Relaxed structures from a DFT study of interstitial Cu in ZrO2 (Pca21)

They can include metastable forms and reference structures, such as a clean host or a free molecule. Learned potentials proposed many of the starting structures, and made any amorphous part.

A periodic cell (CuO128Zr64, charge +1), relaxed in r2SCAN:
193
Lattice="0 10.1442 10.1948 0 10.1442 -10.1948 -10.5722 10.1442 0" pbc="T T T"
O -1.238 10.327 -8.945
O -3.869 15.027 -8.912
O -6.511 15.425 -8.914
O -9.157 20.151 -8.909
O -7.235 18.119 -8.355
O -1.931 13.031 -8.321
Zr -3.009 11.319 -7.66
Zr -0.16 8.909 -7.638
Zr -5.47 14.07 -7.642
Zr -8.091 16.406 -7.647
Cu -0.511 11.686 -7.452
O -1.456 10.346 -6.381
O -4.069 15.042 -6.366
O -6.712 15.414 -6.367
O -9.343 20.077 -6.328
O -0.716 7.959 -5.821
O -3.391 12.347 -5.835
O -6.005 13.036 -5.827
O -0.678 13.055 -5.784
O -8.642 17.404 -5.818
O -3.36 17.418 -5.824
O -5.997 18.102 -5.819
O -8.619 22.482 -5.811
Zr -2.488 8.96 -5.084
Zr -5.158 11.345 -5.074
Zr -7.773 14.037 -5.101
Zr -2.478 14.033 -5.109
Zr -10.411 16.396 -5.096
Zr -5.125 16.403 -5.094
Zr -7.759 19.1 -5.098
Zr -10.351 21.471 -4.982
O -1.217 5.264 -3.815
O -3.86 9.968 -3.818
O -6.508 10.327 -3.809
O -1.207 10.323 -3.805
O -9.151 15.031 -3.816
O -3.858 15.025 -3.821
O -6.506 15.408 -3.816
O -1.228 15.413 -3.823
O -9.122 20.115 -3.784
O -3.859 20.108 -3.82
O -6.494 20.477 -3.81
O -9.148 25.18 -3.816
O -1.937 7.956 -3.276
O -4.584 12.338 -3.262
O -7.214 13.023 -3.289
O -1.927 13.019 -3.291
O -9.866 17.413 -3.271
O -4.577 17.404 -3.274
O -7.218 18.097 -3.27
O -1.937 18.101 -3.277
O -7.213 23.179 -3.276
O -9.839 22.492 -3.229
Zr -0.165 3.891 -2.55
Zr -8.086 11.33 -2.568
Zr -0.173 14.057 -2.551
Zr -8.089 16.399 -2.554
Zr -2.812 16.402 -2.555
Zr -5.443 19.096 -2.556
Zr -2.805 6.256 -2.548
Zr -5.452 8.958 -2.54
Zr -0.161 8.957 -2.531
Zr -2.808 11.335 -2.543
Zr -5.451 14.043 -2.549
Zr -8.064 21.491 -2.523
O -1.427 5.259 -1.267
O -4.075 9.966 -1.266
O -6.717 10.338 -1.262
O -1.433 10.339 -1.265
O -9.359 15.034 -1.264
O -4.074 15.037 -1.27
O -6.724 15.404 -1.263
O -1.426 15.409 -1.276
O -9.357 20.113 -1.258
O -4.064 20.103 -1.281
O -6.706 20.474 -1.268
O -9.357 25.176 -1.271
O -8.642 12.341 -0.765
O -0.725 2.879 -0.725
O -3.356 7.268 -0.72
O -6.001 7.961 -0.713
O -0.721 7.968 -0.723
O -3.359 12.343 -0.726
O -6.007 13.035 -0.724
O -0.713 13.038 -0.729
O -8.649 17.425 -0.736
O -3.357 17.41 -0.723
O -6.003 18.106 -0.718
O -0.715 18.103 -0.73
O -8.628 22.477 -0.697
O -3.358 22.47 -0.703
O -6.009 23.168 -0.738
O -8.638 27.553 -0.715
Zr -10.391 11.318 -0.081
Zr -2.488 3.883 -0.003
Zr -5.123 6.258 -0.01
Zr -7.769 8.963 0.006
Zr -2.495 8.977 0.003
Zr -5.131 11.34 0
Zr -7.772 14.029 0.003
Zr -2.486 14.039 0
Zr -10.403 16.431 -0.024
Zr -5.132 16.406 -0.004
Zr -7.783 19.122 -0.004
Zr -2.481 19.103 -0.017
Zr -10.421 21.484 0
Zr -5.156 21.463 -0.039
Zr -7.774 24.186 0.003
Zr -10.412 26.544 -0.014
O -1.238 5.307 1.262
O -3.871 9.966 1.281
O -6.507 10.342 1.288
O -1.227 10.345 1.278
O -3.864 15.035 1.279
O -9.14 15.088 1.277
O -6.508 15.413 1.282
O -1.222 15.417 1.275
O -9.161 20.108 1.284
O -3.923 20.073 1.261
O -6.529 20.497 1.277
O -9.153 25.184 1.278
O -9.753 12.496 1.707
O -4.591 7.268 1.823
O -1.95 7.978 1.836
O -4.574 12.345 1.823
O -7.197 13.03 1.824
O -1.938 13.04 1.824
O -9.877 17.415 1.832
O -4.593 17.401 1.836
O -7.237 18.118 1.819
O -1.941 18.104 1.823
O -9.873 22.487 1.829
O -4.628 22.496 1.795
O -7.236 23.2 1.838
O -9.86 27.555 1.813
Zr -0.142 4.087 2.534
Zr -2.833 6.287 2.543
Zr -0.169 8.975 2.547
Zr -2.809 11.34 2.546
Zr -5.441 14.043 2.546
Zr -0.166 14.045 2.545
Zr -2.813 16.402 2.546
Zr -5.484 19.096 2.54
Zr -8.1 21.486 2.546
Zr -5.448 8.972 2.552
Zr -8.055 11.336 2.562
Zr -8.074 16.43 2.556
O -1.418 5.293 3.819
O -4.071 9.968 3.828
O -6.703 10.34 3.834
O -1.431 10.347 3.826
O -4.067 15.044 3.832
O -9.346 15.068 3.835
O -6.71 15.413 3.832
O -1.428 15.417 3.828
O -9.365 20.116 3.826
O -4.113 20.113 3.83
O -6.73 20.483 3.835
O -9.356 25.18 3.827
O -0.708 7.976 4.387
O -3.353 12.344 4.377
O -5.989 13.038 4.377
O -0.712 13.041 4.374
O -8.643 17.425 4.378
O -3.359 17.427 4.375
O -6.012 18.097 4.366
O -8.645 22.486 4.38
Zr -2.486 8.976 5.088
Zr -5.123 11.336 5.1
Zr -7.755 14.044 5.103
Zr -2.482 14.042 5.095
Zr -10.412 16.437 5.12
Zr -5.125 16.411 5.098
Zr -7.778 19.117 5.098
Zr -10.42 21.483 5.092
O -1.226 10.339 6.369
O -3.861 15.037 6.38
O -6.502 15.411 6.379
O -9.157 20.104 6.372
O -4.577 12.338 6.933
O -1.939 13.035 6.924
O -9.865 17.406 6.935
O -4.58 17.411 6.929
O -7.224 18.102 6.927
O -9.872 22.476 6.93
Zr -0.174 8.964 7.627
Zr -2.805 11.336 7.638
Zr -5.445 14.043 7.643
Zr -8.083 16.405 7.651
O -1.416 10.335 8.908
O -4.063 15.025 8.93
O -6.706 15.409 8.928
O -9.347 20.089 8.913

A periodic cell (CuO128Zr64, charge +3), relaxed in r2SCAN:
193
Lattice="0 10.1442 10.1948 0 10.1442 -10.1948 -10.5722 10.1442 0" pbc="T T T"
O -1.23 10.325 -8.897
O -3.863 15.06 -8.925
O -6.499 15.435 -8.914
O -9.126 20.128 -8.877
O -1.946 13.031 -8.378
O -7.203 18.135 -8.356
Zr -0.181 8.944 -7.633
Zr -2.819 11.34 -7.625
Zr -5.448 14.043 -7.647
Zr -8.085 16.388 -7.638
O -4.062 15.036 -6.371
O -6.706 15.406 -6.366
O -1.446 10.327 -6.349
O -9.401 20.104 -6.314
O -6.734 20.427 -6.347
O -0.723 7.937 -5.838
O -3.365 12.33 -5.797
O -5.992 13.03 -5.812
O -0.729 13.032 -5.825
O -8.636 17.407 -5.823
O -3.35 17.416 -5.824
O -5.98 18.089 -5.831
O -8.689 22.499 -5.764
Zr -2.492 8.947 -5.101
Zr -5.128 11.333 -5.082
Zr -7.758 14.036 -5.098
Zr -2.484 14.038 -5.102
Zr -10.411 16.394 -5.107
Zr -5.117 16.391 -5.095
Zr -7.772 19.08 -5.057
Zr -10.468 21.492 -5.049
O -1.216 5.272 -3.816
O -3.867 9.944 -3.823
O -1.228 10.315 -3.808
O -9.156 15.029 -3.823
O -3.866 15.022 -3.816
O -6.506 15.404 -3.824
O -1.229 15.405 -3.813
O -9.145 20.112 -3.799
O -3.859 20.113 -3.812
O -6.492 20.481 -3.81
O -9.155 25.168 -3.821
O -6.511 10.334 -3.74
O -1.928 7.956 -3.268
O -7.208 13.035 -3.255
O -1.911 13.013 -3.294
O -9.849 17.426 -3.292
O -4.567 17.412 -3.27
O -7.199 18.111 -3.266
O -1.928 18.11 -3.257
O -7.2 23.172 -3.306
O -4.563 12.326 -3.24
O -9.872 22.473 -3.238
Zr -8.141 11.332 -2.665
Zr -0.172 3.907 -2.56
Zr -2.784 6.257 -2.55
Zr -5.414 8.905 -2.556
Zr -2.765 11.309 -2.6
Zr -5.423 14.038 -2.556
Zr -8.099 16.432 -2.591
Zr -2.805 16.401 -2.562
Zr -0.144 8.971 -2.54
Zr -0.154 14.036 -2.54
Zr -5.426 19.121 -2.535
Zr -8.079 21.482 -2.541
O -1.414 5.266 -1.266
O -4.04 9.962 -1.286
O -1.409 10.346 -1.264
O -4.037 15.033 -1.265
O -9.339 15.061 -1.284
O -1.402 15.438 -1.266
O -6.652 15.5 -1.302
O -9.342 20.106 -1.256
O -4.062 20.124 -1.263
O -6.702 20.492 -1.26
O -9.336 25.181 -1.275
O -6.833 10.492 -1.137
O -3.246 12.374 -0.767
O -8.647 27.537 -0.751
O -0.672 2.89 -0.719
O -3.366 7.289 -0.741
O -6.008 8.031 -0.706
O -0.698 7.962 -0.724
O -8.637 12.463 -0.747
O -5.954 13.073 -0.676
O -0.674 13.068 -0.699
O -8.62 17.401 -0.717
O -3.336 17.416 -0.726
O -5.967 18.135 -0.694
O -0.692 18.125 -0.698
O -8.618 22.489 -0.717
O -3.347 22.502 -0.732
O -5.986 23.192 -0.727
Zr -7.76 14.302 -0.059
Zr -2.485 3.901 0.006
Zr -5.114 6.268 -0.008
Zr -7.828 8.839 0.05
Zr -2.445 8.953 0.004
Zr -10.49 11.32 0.044
Zr -4.824 11.401 -0.016
Zr -2.43 14.098 0.01
Zr -10.419 16.427 0.015
Zr -5.076 16.444 -0.003
Zr -7.759 19.118 0.005
Zr -2.49 19.118 0.004
Zr -10.39 21.49 0.006
Zr -5.124 21.487 0.009
Zr -7.758 24.19 -0.001
Zr -10.415 26.54 -0.008
Cu -7.363 11.619 0.223
O -1.212 5.263 1.284
O -3.81 9.997 1.287
O -1.19 10.343 1.294
O -6.471 10.447 1.285
O -9.132 15.06 1.285
O -3.835 15.059 1.285
O -6.5 15.377 1.282
O -1.201 15.423 1.289
O -9.129 20.114 1.289
O -3.859 20.113 1.289
O -6.498 20.491 1.3
O -9.143 25.19 1.278
O -7.345 12.884 1.595
O -4.566 7.296 1.817
O -1.918 7.954 1.814
O -4.508 12.387 1.799
O -1.912 13.04 1.823
O -9.859 17.418 1.834
O -4.571 17.413 1.839
O -7.214 18.103 1.839
O -1.93 18.101 1.83
O -9.845 22.483 1.846
O -4.575 22.494 1.83
O -7.218 23.192 1.834
O -9.82 27.59 1.791
O -9.912 12.313 1.877
Zr -0.147 14.03 2.549
Zr -5.393 14.057 2.542
Zr -0.173 3.891 2.556
Zr -2.793 6.264 2.552
Zr -5.416 8.945 2.587
Zr -0.147 8.973 2.552
Zr -2.749 11.351 2.587
Zr -8.097 16.44 2.58
Zr -2.788 16.416 2.56
Zr -5.444 19.119 2.552
Zr -8.077 21.483 2.56
Zr -8.19 11.295 2.755
O -1.425 5.265 3.831
O -4.074 9.977 3.834
O -9.353 15.029 3.833
O -4.077 15.01 3.818
O -6.696 15.39 3.813
O -1.424 15.396 3.835
O -9.347 20.101 3.832
O -4.08 20.104 3.838
O -9.343 25.179 3.822
O -1.42 10.328 3.85
O -6.708 20.478 3.867
O -6.077 12.953 4.218
O -0.706 7.957 4.379
O -3.369 12.353 4.379
O -0.717 13.017 4.367
O -8.635 17.4 4.397
O -3.358 17.391 4.38
O -6 18.095 4.385
O -8.633 22.467 4.415
Zr -2.476 8.953 5.119
Zr -5.128 11.332 5.104
Zr -2.474 14.035 5.107
Zr -7.761 14.066 5.107
Zr -10.429 16.403 5.105
Zr -5.126 16.397 5.078
Zr -7.761 19.095 5.102
Zr -10.424 21.464 5.083
O -1.215 10.344 6.397
O -3.858 15.05 6.37
O -6.505 15.404 6.362
O -9.165 20.084 6.363
O -4.568 12.361 6.892
O -1.923 13.043 6.929
O -9.863 17.408 6.934
O -4.578 17.411 6.912
O -7.211 18.107 6.949
O -9.862 22.487 6.928
Zr -2.804 11.339 7.645
Zr -8.095 16.384 7.619
Zr -0.164 8.965 7.666
Zr -5.436 14.043 7.654
O -1.442 10.347 8.948
O -4.059 15.05 8.924
O -6.697 15.438 8.921
O -9.374 20.172 8.943

A periodic cell (CuO128Zr64, charge -1), relaxed in r2SCAN:
193
Lattice="0 10.1442 10.1948 0 10.1442 -10.1948 -10.5722 10.1442 0" pbc="T T T"
O -1.214 10.361 -8.968
O -3.84 15.013 -8.921
O -6.493 15.415 -8.925
O -7.22 18.107 -8.381
O -1.854 12.984 -8.321
Cu -0.301 11.698 -7.775
Zr -5.445 14.053 -7.666
Zr -0.154 8.968 -7.627
Zr -2.91 11.293 -7.621
Zr -8.086 16.412 -7.65
O -4.052 15.033 -6.377
O -6.688 15.402 -6.38
O -1.531 10.213 -6.348
O -9.249 19.908 -6.318
O -5.984 13.029 -5.865
O -0.707 7.917 -5.817
O -3.34 12.333 -5.809
O -8.591 17.334 -5.787
O -3.344 17.404 -5.833
O -5.978 18.093 -5.841
O -8.567 22.453 -5.747
O -0.672 13.197 -5.628
Zr -10.399 21.474 -5.178
Zr -2.511 8.92 -5.06
Zr -5.137 11.355 -5.092
Zr -7.759 14.038 -5.123
Zr -2.469 14.059 -5.088
Zr -10.388 16.397 -5.102
Zr -5.117 16.395 -5.102
Zr -7.737 19.087 -5.103
O -6.489 10.3 -3.858
O -1.21 5.256 -3.829
O -3.869 9.965 -3.82
O -1.226 10.342 -3.834
O -9.13 15.007 -3.806
O -3.873 15.037 -3.81
O -6.503 15.402 -3.815
O -1.232 15.446 -3.812
O -9.148 20.108 -3.823
O -3.857 20.108 -3.833
O -6.5 20.47 -3.834
O -9.134 25.187 -3.814
O -7.179 12.99 -3.365
O -1.925 7.949 -3.254
O -4.591 12.333 -3.258
O -9.863 17.402 -3.271
O -4.575 17.417 -3.288
O -1.948 18.102 -3.287
O -9.851 22.495 -3.259
O -1.969 13.067 -3.225
O -7.215 18.088 -3.246
O -7.206 23.188 -3.248
Zr -8.063 11.296 -2.669
Zr -0.151 3.881 -2.579
Zr -2.793 6.239 -2.553
Zr -5.435 8.953 -2.563
Zr -0.149 8.981 -2.581
Zr -2.797 11.336 -2.564
Zr -0.164 14.034 -2.576
Zr -5.447 19.104 -2.559
Zr -8.107 21.483 -2.579
Zr -5.482 14.031 -2.521
Zr -8.087 16.383 -2.528
Zr -2.815 16.401 -2.55
O -1.432 5.25 -1.272
O -4.057 9.95 -1.281
O -6.701 10.326 -1.316
O -1.417 10.344 -1.285
O -4.088 15.033 -1.269
O -1.434 15.413 -1.27
O -9.35 20.113 -1.287
O -4.059 20.102 -1.283
O -6.703 20.487 -1.29
O -9.358 25.175 -1.274
O -9.401 15.022 -1.24
O -6.759 15.37 -1.247
O -8.613 12.333 -0.982
O -0.771 2.83 -0.845
O -0.704 18.096 -0.756
O -3.345 7.26 -0.732
O -5.987 7.946 -0.743
O -0.703 7.974 -0.728
O -3.353 12.335 -0.726
O -6.028 13.015 -0.692
O -0.698 13.039 -0.727
O -8.643 17.427 -0.734
O -3.36 17.411 -0.727
O -5.992 18.098 -0.726
O -8.625 22.478 -0.722
O -3.349 22.475 -0.722
O -5.982 23.179 -0.717
O -8.621 27.544 -0.717
Zr -10.327 11.331 -0.204
Zr -2.452 3.877 -0.01
Zr -5.112 6.257 -0.011
Zr -7.753 8.974 -0.019
Zr -2.472 8.968 -0.024
Zr -5.129 11.322 -0.017
Zr -2.477 14.033 -0.018
Zr -10.402 16.429 0.002
Zr -5.155 16.38 -0.001
Zr -7.768 19.126 -0.034
Zr -2.468 19.094 -0.029
Zr -10.406 21.483 -0.02
Zr -5.124 21.47 -0.032
Zr -7.767 24.181 -0.012
Zr -10.402 26.553 -0.011
Zr -7.874 13.914 0.111
O -9.166 10.01 1.214
O -6.499 10.315 1.239
O -9.568 12.742 1.237
O -1.206 5.247 1.266
O -3.855 9.952 1.266
O -1.217 10.341 1.257
O -3.846 15.03 1.269
O -9.099 15.183 1.306
O -6.486 15.385 1.296
O -1.206 15.41 1.267
O -9.142 20.116 1.251
O -3.878 20.074 1.269
O -6.502 20.495 1.258
O -9.136 25.183 1.273
O -4.577 7.26 1.811
O -1.933 7.959 1.813
O -4.565 12.328 1.812
O -1.929 13.032 1.806
O -9.862 17.449 1.839
O -4.584 17.396 1.822
O -7.217 18.127 1.796
O -1.922 18.098 1.789
O -9.86 22.485 1.811
O -4.569 22.486 1.81
O -7.214 23.186 1.815
O -9.846 27.565 1.82
O -7.171 13.016 1.911
Zr -2.807 6.269 2.529
Zr -5.452 8.982 2.524
Zr -0.161 8.979 2.531
Zr -2.804 11.334 2.521
Zr -5.424 14.025 2.549
Zr -0.156 14.041 2.527
Zr -2.794 16.404 2.524
Zr -5.454 19.103 2.522
Zr -8.086 21.479 2.522
Zr -0.099 4.002 2.609
Zr -8.194 11.344 2.601
Zr -8.041 16.445 2.56
O -1.393 5.331 3.814
O -4.059 9.954 3.81
O -1.431 10.339 3.802
O -6.683 10.35 3.8
O -4.046 15.03 3.821
O -6.684 15.414 3.838
O -1.417 15.403 3.808
O -9.35 20.112 3.785
O -4.127 20.115 3.83
O -6.723 20.478 3.805
O -9.347 25.154 3.818
O -9.296 15.051 3.853
O -0.709 13.027 4.338
O -3.359 17.401 4.344
O -6.003 18.079 4.337
O -0.692 7.988 4.394
O -3.347 12.333 4.352
O -5.949 13.061 4.421
O -8.641 17.419 4.377
O -8.628 22.478 4.354
Zr -2.487 8.969 5.073
Zr -5.123 11.323 5.075
Zr -7.732 14.043 5.119
Zr -2.474 14.034 5.067
Zr -10.406 16.42 5.107
Zr -5.114 16.39 5.079
Zr -7.758 19.102 5.061
Zr -10.417 21.473 5.05
O -1.225 10.337 6.339
O -9.161 20.076 6.309
O -3.852 15.025 6.368
O -6.487 15.409 6.383
O -4.576 12.326 6.929
O -1.938 13.024 6.872
O -9.861 17.398 6.929
O -4.556 17.411 6.897
O -7.214 18.095 6.904
O -9.872 22.462 6.855
Zr -0.18 8.95 7.588
Zr -2.796 11.339 7.623
Zr -5.432 14.028 7.642
Zr -8.08 16.404 7.649
O -9.314 20.055 8.839
O -1.411 10.311 8.872
O -4.053 15.023 8.924
O -6.701 15.403 8.922

A periodic cell (CuO128Zr64, charge -3), relaxed in r2SCAN:
193
Lattice="0 10.1442 10.1948 0 10.1442 -10.1948 -10.5722 10.1442 0" pbc="T T T"
O -1.28 10.328 -8.924
O -3.883 15.02 -8.92
O -6.513 15.388 -8.931
O -9.297 19.837 -8.828
O -1.981 13.049 -8.315
O -7.221 18.026 -8.33
Zr -2.813 11.309 -7.66
Zr -5.456 14.026 -7.672
Zr -0.209 8.928 -7.626
Zr -8.123 16.38 -7.636
O -1.433 10.323 -6.361
O -4.074 15.016 -6.378
O -6.717 15.384 -6.373
O -9.349 20.095 -6.343
O -5.987 13.009 -5.875
O -3.374 17.408 -5.851
O -0.717 7.931 -5.766
O -3.35 12.323 -5.816
O -0.71 13.036 -5.785
O -8.637 17.385 -5.795
O -6.004 18.09 -5.777
O -8.64 22.47 -5.743
Zr -2.485 8.958 -5.084
Zr -5.133 11.33 -5.102
Zr -7.772 14.008 -5.112
Zr -2.485 14.018 -5.102
Zr -10.413 16.365 -5.061
Zr -5.134 16.375 -5.098
Zr -7.781 19.116 -5.112
Zr -10.392 21.47 -5.107
O -6.508 10.295 -3.852
O -1.169 5.212 -3.781
O -3.866 9.956 -3.821
O -1.22 10.328 -3.817
O -9.099 15.009 -3.789
O -3.852 15.042 -3.839
O -6.511 15.409 -3.826
O -1.215 15.398 -3.824
O -9.15 20.097 -3.812
O -3.875 20.088 -3.822
O -6.511 20.485 -3.813
O -9.142 25.167 -3.82
O -7.151 12.954 -3.397
O -1.942 7.946 -3.256
O -4.558 12.335 -3.289
O -1.94 13.034 -3.261
O -9.865 17.415 -3.271
O -4.588 17.4 -3.276
O -1.955 18.091 -3.306
O -7.233 18.121 -3.25
O -9.882 22.46 -3.238
O -7.239 23.182 -3.246
Zr -8.164 11.316 -2.713
Zr -0.164 8.963 -2.558
Zr -2.817 11.327 -2.552
Zr -0.158 14.034 -2.558
Zr -2.798 16.396 -2.56
Zr -5.46 19.098 -2.557
Zr -8.097 21.475 -2.556
Zr -2.777 6.232 -2.532
Zr -5.466 8.964 -2.532
Zr -5.452 14.033 -2.549
Zr -8.09 16.406 -2.535
Zr -0.043 3.746 -2.411
O -4.063 9.946 -1.267
O -1.427 10.338 -1.277
O -6.708 10.438 -1.294
O -8.9 12.692 -1.281
O -4.019 15.056 -1.302
O -9.39 15.167 -1.262
O -1.41 15.412 -1.281
O -6.68 15.472 -1.282
O -9.363 20.108 -1.283
O -4.08 20.099 -1.277
O -6.716 20.485 -1.275
O -9.355 25.153 -1.268
O -1.442 5.228 -1.244
O -3.354 7.251 -0.714
O -6.019 7.959 -0.747
O -0.723 7.964 -0.731
O -3.335 12.342 -0.732
O -0.706 13.036 -0.724
O -5.87 13.197 -0.726
O -3.359 17.417 -0.743
O -8.647 17.45 -0.707
O -5.981 18.124 -0.702
O -0.73 18.086 -0.737
O -8.635 22.466 -0.714
O -3.362 22.463 -0.723
O -5.996 23.171 -0.729
O -8.679 27.537 -0.733
O -0.747 2.862 -0.62
Zr -2.498 3.868 0.009
Zr -5.144 6.26 -0.018
Zr -2.501 8.974 -0.015
Zr -5.122 11.372 0.04
Cu -7.749 11.602 -0.009
Zr -2.487 14.047 -0.025
Zr -10.438 16.415 0.009
Zr -5.119 16.392 -0.03
Zr -7.766 19.109 -0.006
Zr -2.486 19.113 -0.017
Zr -10.422 21.471 -0.02
Zr -5.129 21.466 -0.017
Zr -7.772 24.177 -0.016
Zr -10.408 26.551 0.003
Zr -7.797 8.981 0.053
Zr -10.321 11.281 0.062
Zr -7.74 14.05 0.074
O -9.158 20.099 1.246
O -1.247 5.263 1.291
O -3.826 9.967 1.296
O -6.425 10.17 1.332
O -1.217 10.325 1.259
O -9.208 15.013 1.296
O -3.875 15.025 1.271
O -1.246 15.386 1.273
O -6.507 15.465 1.287
O -3.886 20.084 1.27
O -6.505 20.477 1.269
O -9.157 25.128 1.278
O -4.575 7.241 1.803
O -1.943 7.937 1.807
O -1.96 13.017 1.795
O -9.863 17.402 1.829
O -4.582 17.395 1.828
O -1.957 18.072 1.81
O -9.885 22.464 1.814
O -4.583 22.468 1.808
O -7.222 23.157 1.796
O -9.937 12.274 1.928
O -4.633 12.332 1.887
O -7.24 18.114 1.852
O -9.926 27.441 1.884
O -7.301 13.268 2.189
Zr -2.813 6.235 2.531
Zr -0.176 8.944 2.511
Zr -8.083 11.337 2.488
Zr -0.179 14.029 2.529
Zr -8.096 16.372 2.536
Zr -5.449 19.096 2.533
Zr -8.09 21.46 2.511
Zr -0.18 3.877 2.557
Zr -5.422 8.908 2.594
Zr -2.815 11.341 2.55
Zr -5.458 14.074 2.599
Zr -2.814 16.383 2.55
O -1.435 5.258 3.833
O -4.061 9.957 3.839
O -6.693 10.343 3.841
O -1.444 10.298 3.785
O -9.359 15.03 3.835
O -1.427 15.394 3.841
O -9.349 20.066 3.761
O -4.077 20.104 3.822
O -6.715 20.473 3.805
O -4.047 15.04 3.857
O -6.682 15.478 3.864
O -9.377 25.134 3.85
O -0.75 12.988 4.296
O -8.636 22.458 4.299
O -0.717 7.946 4.356
O -3.335 12.321 4.406
O -8.643 17.391 4.365
O -3.351 17.416 4.372
O -5.973 18.109 4.374
O -5.934 13.085 4.488
Zr -10.431 21.435 4.984
Zr -2.496 8.951 5.078
Zr -5.131 11.328 5.099
Zr -7.755 14.029 5.071
Zr -2.444 14.023 5.139
Zr -10.413 16.397 5.092
Zr -5.114 16.411 5.123
Zr -7.753 19.078 5.052
O -1.234 10.33 6.329
O -9.184 20.058 6.285
O -3.839 15.029 6.394
O -6.493 15.403 6.393
O -9.882 22.476 6.67
O -4.578 12.325 6.943
O -9.883 17.394 6.911
O -4.573 17.415 6.944
O -7.23 18.077 6.885
O -1.906 13.007 6.969
Zr -0.182 8.967 7.615
Zr -2.803 11.313 7.637
Zr -5.454 14.028 7.636
Zr -8.107 16.409 7.652
O -9.37 20.066 8.836
O -1.442 10.297 8.889
O -4.084 15.026 8.926
O -6.717 15.405 8.924
